Relaxed structures: Cd2MnZnS4

In Cd2MnZnS4, every S atom was replaced by O, Se or Te. Each began in the structure of Cd2MnZnS4, and the atoms and the lattice relaxed within its symmetry.

Cd2MnZnS4 (Cm), spin-polarized, relaxed in PBEsol (SIESTA):
{"group": "Cm", "cell": {"a": 13.245, "b": 3.987, "c": 6.913, "beta": 99.86}, "sites": [["Cd", "2a", 0.4966, 0, 0.4987], ["Cd", "2a", 0.4979, 0.5, 0.001], ["Mn", "2a", 0.2523, 0, 0.7495], ["S", "2a", 0.0713, 0, 0.6907], ["S", "2a", 0.0722, 0.5, 0.1915], ["S", "2a", 0.3035, 0, 0.4306], ["S", "2a", 0.3048, 0.5, 0.9386], ["Zn", "2a", 0.2512, 0.5, 0.2494]]}

Cd2MnZnTe4 (Cm), spin-polarized, relaxed in PBEsol (SIESTA):
{"group": "Cm", "cell": {"a": 14.845, "b": 4.487, "c": 7.772, "beta": 99.99}, "sites": [["Cd", "2a", 0.0019, 0, 0.9995], ["Cd", "2a", 0.0027, 0.5, 0.5011], ["Mn", "2a", 0.2472, 0.5, 0.25], ["Te", "2a", 0.194, 0, 0.061], ["Te", "2a", 0.1949, 0.5, 0.5689], ["Te", "2a", 0.43, 0, 0.8096], ["Te", "2a", 0.4309, 0.5, 0.3101], ["Zn", "2a", 0.2485, 0, 0.7497]]}

Cd2MnZnSe4 (Cm), held on the lattice of Cd2MnZnS4, spin-polarized, relaxed in PBE (VASP):
{"group": "Cm", "cell": {"a": 13.45, "b": 4.045, "c": 7.014, "beta": 99.91}, "sites": [["Cd", "2a", 0.4952, 0, 0.5006], ["Cd", "2a", 0.496, 0.5, 0.9998], ["Mn", "2a", 0.2559, 0, 0.7486], ["Se", "2a", 0.0721, 0.5, 0.1925], ["Se", "2a", 0.0736, 0, 0.6921], ["Se", "2a", 0.3025, 0, 0.4272], ["Se", "2a", 0.3032, 0.5, 0.9392], ["Zn", "2a", 0.2514, 0.5, 0.2499]]}
